Relaxed structures: WMo2Cr

In WMo2Cr, one Cr atom in 8 was replaced by Mn, Cu or Sb. All runs used one cell of 32 atoms, in which the atoms and the lattice relaxed.

Cu substituting for Cr in WMo2Cr (F-43m), 1 in 8, spin-polarized, relaxed in r2SCAN (VASP):
{"group": "F-43m", "cell": {"a": 12.357}, "sites": [["Cr", "4b", 0, 0, 0.5], ["Cr", "24g", 0.0003, 0.25, 0.25], ["Cu", "4a", 0, 0, 0], ["Mo", "4c", 0.25, 0.25, 0.25], ["Mo", "4d", 0.25, 0.25, 0.75], ["Mo", "16e", 0.1244, 0.1244, 0.3756], ["Mo", "16e", 0.127, 0.127, 0.873], ["Mo", "24f", 0, 0, 0.2481], ["W", "16e", 0.1245, 0.1245, 0.6245], ["W", "16e", 0.127, 0.127, 0.127]]}

Cu substituting for Cr in WMo2Cr (F-43m), 1 in 8, spin-polarized, relaxed in PBEsol (GPAW):
{"group": "F-43m", "cell": {"a": 12.275}, "sites": [["Cr", "4b", 0, 0, 0.5], ["Cr", "24g", 0.0004, 0.25, 0.25], ["Cu", "4a", 0, 0, 0], ["Mo", "4c", 0.25, 0.25, 0.25], ["Mo", "4d", 0.25, 0.25, 0.75], ["Mo", "16e", 0.1245, 0.1245, 0.3755], ["Mo", "16e", 0.1268, 0.1268, 0.8732], ["Mo", "24f", 0, 0, 0.2484], ["W", "16e", 0.1245, 0.1245, 0.6245], ["W", "16e", 0.1267, 0.1267, 0.1267]]}

Sb substituting for Cr in WMo2Cr (F-43m), 1 in 8, spin-polarized, relaxed in r2SCAN (VASP):
{"group": "F-43m", "cell": {"a": 12.432}, "sites": [["Cr", "4b", 0, 0, 0.5], ["Cr", "24g", 0.0001, 0.25, 0.25], ["Mo", "4c", 0.25, 0.25, 0.25], ["Mo", "4d", 0.25, 0.25, 0.75], ["Mo", "16e", 0.1237, 0.1237, 0.3763], ["Mo", "16e", 0.1288, 0.1288, 0.8712], ["Mo", "24f", 0, 0, 0.2507], ["Sb", "4a", 0, 0, 0], ["W", "16e", 0.1243, 0.1243, 0.6243], ["W", "16e", 0.1294, 0.1294, 0.1294]]}

Sb substituting for Cr in WMo2Cr (F-43m), 1 in 8, spin-polarized, relaxed in PBEsol (GPAW) (doubtful):
{"group": "F-43m", "cell": {"a": 12.34}, "sites": [["Cr", "4b", 0, 0, 0.5], ["Cr", "24g", 0.0001, 0.25, 0.25], ["Mo", "4c", 0.25, 0.25, 0.25], ["Mo", "4d", 0.25, 0.25, 0.75], ["Mo", "16e", 0.1238, 0.1238, 0.3762], ["Mo", "16e", 0.1287, 0.1287, 0.8713], ["Mo", "24f", 0, 0, 0.2511], ["Sb", "4a", 0, 0, 0], ["W", "16e", 0.1245, 0.1245, 0.6245], ["W", "16e", 0.1294, 0.1294, 0.1294]]}
